Relaxed structures: Zr2TiN3

The amount of O in Zr2TiN3 was varied, by putting it in place of one N atom (site 1 of 2) in cells of 30 and 12 atoms. In each cell the atoms and the lattice relaxed.

O substituting for N (site 1 of 2) in Zr2TiN3 (Immm), 6.67% O, relaxed in PBEsol (Quantum ESPRESSO):
30
Lattice="4.7276 2.2327 -4.7223 4.7276 2.2327 4.7223 6.2966 -4.4506 0" pbc="T T T"
Ti 7.76 0.012 -4.637
N 9.451 0.009 -3.26
Zr 9.441 -2.215 -3.163
N 6.285 -0.001 -3.195
Zr 6.303 2.234 -3.176
Zr 4.735 0.048 -1.579
Zr 7.884 0.018 -1.564
Zr 11.018 0 -1.564
N 7.857 -2.217 -1.51
N 4.735 2.224 -1.503
N 7.87 2.244 -1.503
Ti 9.424 -2.23 -0.002
N 3.167 -0.012 -0.011
N 6.293 -0.009 -0.016
N 9.451 0.009 0.011
N 12.609 0.027 -0.016
Ti 6.303 2.234 0.034
Ti 9.478 2.248 -0.002
Ti 6.414 -2.227 0.086
N 7.889 -2.214 1.527
N 11.02 -2.219 1.508
Zr 7.84 0.016 1.52
Zr 11.063 0.002 1.52
N 7.882 2.237 1.508
Zr 4.733 0 1.56
Zr 9.44 -2.263 3.143
N 6.317 0.002 3.213
O 9.451 0.009 3.2
Zr 6.303 2.234 3.164
N 11.008 -2.203 4.711

O substituting for N (site 1 of 2) in Zr2TiN3 (Immm), 16.7% O, relaxed in PBEsol (Quantum ESPRESSO):
12
Lattice="-1.5792 -2.2256 -4.7358 1.5792 2.2256 -4.7358 3.1532 -4.4475 0" pbc="T T T"
N 1.577 -2.224 -7.983
Zr 3.163 -2.279 -6.323
Zr -0.009 -2.169 -6.323
N 0 0 -6.252
N 1.577 -2.224 -4.765
Ti 1.67 -4.433 -4.637
Ti 1.484 -0.014 -4.637
Zr -0.024 -2.235 -3.221
Zr 3.177 -2.213 -3.221
N 0 0 -3.189
O 1.577 -2.224 -1.521
N 0 0 -0.023
